Crystal record: Ni2BiSb (Amm2)

This crystal was built from Au2SnSb (Pmc21) by replacing Au by Ni, then replacing Sn by Bi.

How was it computed?
We optimised the atoms and lattice with plane-wave r2SCAN in VASP, keeping the symmetry. For comparison we relaxed it with PBEsol (VASP) and the machine-learned potential PET-OMat-S.

Computing times, on virtual CPUs of a shared AMD EPYC server
Method | k-points | One run
r2SCAN (VASP) | 9×11×11 | not given
r2SCAN (GPAW) | 9×11×11 | 7.1 min on 8 CPUs
PBEsol (VASP) | 9×11×11 | not given
MVS (VASP) | 9×11×11 | not given
PET-OMat-S | n/a | under 1 s on 1 CPU
PBEsol+DMFT (w2dynamics) | 10×8×10 | not given
One run is the wall time to compute the 4-atom cell from scratch, at fixed geometry with those k-points, plus any analysis of its bands, orbitals and charges, which differs between methods. DMFT's k-points and times are for primitive cells, which can have fewer atoms, and one run covers its bands and all the iterations of its loop.

The properties listed below are for a state with no moment on Ni. The density of states is a broadened average over interpolated bands, and can be 20% or more from the value at the Fermi level itself.

Where are the atoms?
The crystal is orthorhombic (Amm2). Its primitive cell in fractional coordinates:
a, b, c = 3.952, 5.246, 5.246 Å; α, β, γ = 40.6°, 90°, 90°
Bi 0 0.9903 0.4903
Sb 0.5 0.714 0.214
Ni 0 0.2658 0.7658
Ni 0.5 0.4242 0.9242

What does the calculation predict?
Method | Formation energy (eV/atom) | Volume per atom (Å³) | Bulk modulus (GPa) | Density of states within 0.4 eV of E_F (states/eV per atom)
r2SCAN | 0.038 | 17.69 | n/a | 0.56
PBEsol | −0.073 | 17.30 | n/a | 0.57
PET-OMat-S | −0.014 | 18.05 | 93 | n/a

It has no band gap in r2SCAN, and the states at the Fermi level are mainly Ni d. Dynamical mean-field theory (PBEsol+DMFT in w2dynamics; U = 8.5 eV and J = 0.93 eV on Ni d; a static U of 2 eV on Sb p) describes the paramagnet at 600 K. Such results depend on U and J, and some true Mott insulators stay metals. The paramagnet is a Fermi liquid. It has a mass enhancement of 1.3 and no large unscreened d moment.

What is known of its stability?
At 0 K, PET-OMat-S finds no imaginary vibration in a supercell of 64 atoms. In r2SCAN it is unstable against its elements.